Computed properties of Mg2Hg3S5 (Imm2)

This crystal was derived from Mg2Zn3Te5 (Imm2; itself made from ZnTe by substitution) by replacing Zn by Hg, then replacing Te by S.

VASP relaxed the cell in PBEsol, with PBE PAW potentials (Mg, S, Hg), a 520 eV cutoff, Gaussian smearing of 0.02 eV. That geometry also served for the hybrid PBEsol0 (VASP). A copy was also relaxed with the machine-learned potential SevenNet-l3i5.

Computing times, on virtual CPUs of a shared server
Method | k-points | One run
PBEsol (VASP) | 6×6×6 | 2.6 min on 2 CPUs
LAK (VASP) | 6×6×6 | 2.9 min on 8 CPUs
PBEsol0 (VASP) | 3×3×3 | 4.3 min on 8 CPUs
SevenNet-l3i5 | n/a | under 1 s on 1 CPU
One run is the wall time to compute the 10-atom cell from scratch, at fixed geometry with those k-points, plus any analysis of its bands, orbitals and charges, which differs between methods.

Spin-orbit coupling is left out of the properties listed below, though the crystal holds Hg. The formation energy's elemental references include the S8 molecule.

Property | PBEsol | PBEsol0 | SevenNet-l3i5
Band gap (eV) | 0.69 | 2.31 | n/a
Formation energy (eV/atom) | −0.663 | n/a | −0.630
Volume per atom (Å³) | 24.21 | n/a | 25.49
Bulk modulus (GPa) | n/a | n/a | 47

In PBEsol the gap is direct; the valence edge is mainly S p and Hg d; the conduction edge is mainly Hg s and S s.

At 0 K, SevenNet-l3i5 finds no imaginary vibration in a supercell of 80 atoms.

The crystal is orthorhombic (Imm2). Its primitive cell in JSON:
{"lattice_angstrom": [[4.1239, 0.0, 0.0], [0.0, 0.0, 5.7201], [-2.0619, -10.2648, 2.8601]], "species": ["Mg", "Mg", "Hg", "Hg", "Hg", "S", "S", "S", "S", "S"], "fractional": [[0.599, 0.9031, 0.1981], [0.401, 0.1012, 0.8019], [0.0, 0.5014, 0.0], [0.1989, 0.2998, 0.3977], [0.8011, 0.6975, 0.6023], [0.5, 0.763, 0.0], [0.0994, 0.1338, 0.1989], [0.6969, 0.5619, 0.3938], [0.3031, 0.9557, 0.6062], [0.9006, 0.3326, 0.8011]]}